Relaxed structures: HfSiC2

One point defect at a time was put into strained HfSiC2: C vacancy (next to 3 Hf and 1 Si); Si vacancy; O interstitial. The perfect cell has 32 atoms. Its lattice was held, and the atoms relaxed.

HfSiC2 (Cmc21), under +1.5% of biaxial strain in the (10-10) plane (on the ordered crystal's own axes), relaxed in PBEsol:
{"group": "Cmc2_1", "cell": {"a": 3.396, "b": 5.725, "c": 10.873}, "sites": [["C", "4a", 0, 0.0004, 0.9852], ["C", "4a", 0, 0.3368, 0.2637], ["Hf", "4a", 0, 0.0002, 0.6917], ["Si", "4a", 0, 0.3334, 0.4354]]}

A neutral C vacancy (next to 3 Hf and 1 Si) in HfSiC2 (Cmc21), under +1.5% of biaxial strain in the (10-10) plane (on the ordered crystal's own axes), 32-atom cell, spin-polarized, relaxed in PBEsol:
31
Lattice="3.3959 0 -5.7253 3.3959 0 5.7253 3.3959 -10.8727 0" pbc="T T T"
Si 5.074 -4.765 -4.759
Si 6.792 -10.109 -3.826
C 6.792 -8.239 -3.769
C 5.095 -10.606 -2.859
Hf 4.973 -7.691 -2.921
C 5.089 -5.376 -2.874
Hf 5.103 -2.031 -2.865
Si 3.396 -4.765 -1.954
C 3.396 -2.866 -1.966
Si 6.792 -4.805 -1.935
Si 5.088 -10.12 -0.935
Si 8.496 -10.12 -0.935
C 5.091 -8.242 -0.909
C 8.493 -8.242 -0.909
C 3.396 -10.697 0.005
C 6.792 -10.676 -0.022
Hf 3.396 -7.39 0.025
C 6.792 -5.324 -0.012
C 3.396 -5.197 -0.009
Hf 3.396 -2.126 0
Hf 6.792 -2.113 -0.007
Hf 6.792 -7.587 0.126
Si 5.114 -4.765 0.966
C 1.688 -2.877 0.958
C 5.104 -2.877 0.958
Si 6.792 -10.157 1.894
Hf 5.215 -7.691 2.804
C 5.093 -10.606 2.866
C 5.099 -5.376 2.852
Hf 5.085 -2.031 2.86
C 3.396 -2.898 3.772

A neutral Si vacancy in HfSiC2 (Cmc21), under +1.5% of biaxial strain in the (10-10) plane (on the ordered crystal's own axes), 32-atom cell, relaxed in PBEsol (doubtful: the cells may differ in a second way, such as a distortion that only some of them made, so their differences needn't come from the stated change):
31
Lattice="3.3959 0 -5.7253 3.3959 0 5.7253 3.3959 -10.8727 0" pbc="T T T"
Hf 3.929 -1.973 -5.331
Si 5.835 -10.238 -4.152
C 6.04 -8.396 -4.225
Hf 4.393 -7.308 -3.327
C 3.625 -0.056 -2.636
C 5.787 -5.402 -2.421
Hf 2.331 -2.136 -2.438
Hf 5.769 -1.762 -2.435
Si 4.348 -10.236 -1.639
C 4.386 -8.393 -1.418
Si 4.121 -4.677 -1.434
C 4.148 -2.831 -1.448
C 2.908 -0.052 -1.361
C 7.837 -8.26 -1.34
Si 8.017 -10.038 -1.237
Hf 2.797 -7.37 -0.397
Hf 6.127 -7.298 -0.429
C 6.123 -0.105 -0.408
C 7.526 -5.412 0.446
C 4.064 -5.447 0.462
Hf 4.038 -1.742 0.503
C 5.712 -2.944 1.306
Si 5.788 -4.788 1.394
Si 2.392 -4.656 1.402
C 2.377 -2.768 1.373
C 6.043 -8.025 1.478
Hf 4.414 -7.274 2.433
C 4.3 -0.281 2.377
C 5.78 -5.346 3.346
Si 4.088 -4.734 4.284
C 3.975 -2.895 4.26

A neutral O interstitial in HfSiC2 (Cmc21), under +1.5% of biaxial strain in the (10-10) plane (on the ordered crystal's own axes), 32-atom cell, relaxed in PBEsol:
33
Lattice="3.3959 0 -5.7253 3.3959 0 5.7253 3.3959 -10.8727 0" pbc="T T T"
Si 5.094 -4.655 -4.857
Si 6.766 -10.143 -3.819
C 6.75 -8.296 -3.826
C 5.094 -5.26 -2.963
Hf 5.094 -1.96 -2.931
C 5.094 -10.681 -2.843
Hf 5.094 -7.519 -2.848
Si 3.405 -4.679 -1.961
Si 6.783 -4.679 -1.961
C 3.416 -2.804 -2.011
Si 5.094 -10.146 -0.925
Si 8.49 -10.15 -0.912
C 5.094 -8.267 -0.883
C 8.49 -8.308 -0.851
C 3.392 -5.155 -0.141
C 6.795 -5.155 -0.141
C 3.399 -10.728 0.016
C 6.789 -10.728 0.016
Hf 3.384 -7.423 0.004
Hf 6.803 -7.423 0.004
Hf 3.406 -2.081 -0.049
Hf 6.782 -2.081 -0.049
Si 5.094 -4.658 0.541
C 5.094 -2.882 0.931
C 1.698 -2.805 0.885
O 5.094 -5.799 1.807
Si 6.817 -10.143 1.906
C 6.833 -8.296 1.9
Hf 5.094 -2.03 2.821
C 5.094 -10.601 2.87
Hf 5.094 -7.666 2.861
C 5.094 -5.397 3.199
C 3.375 -2.804 3.714
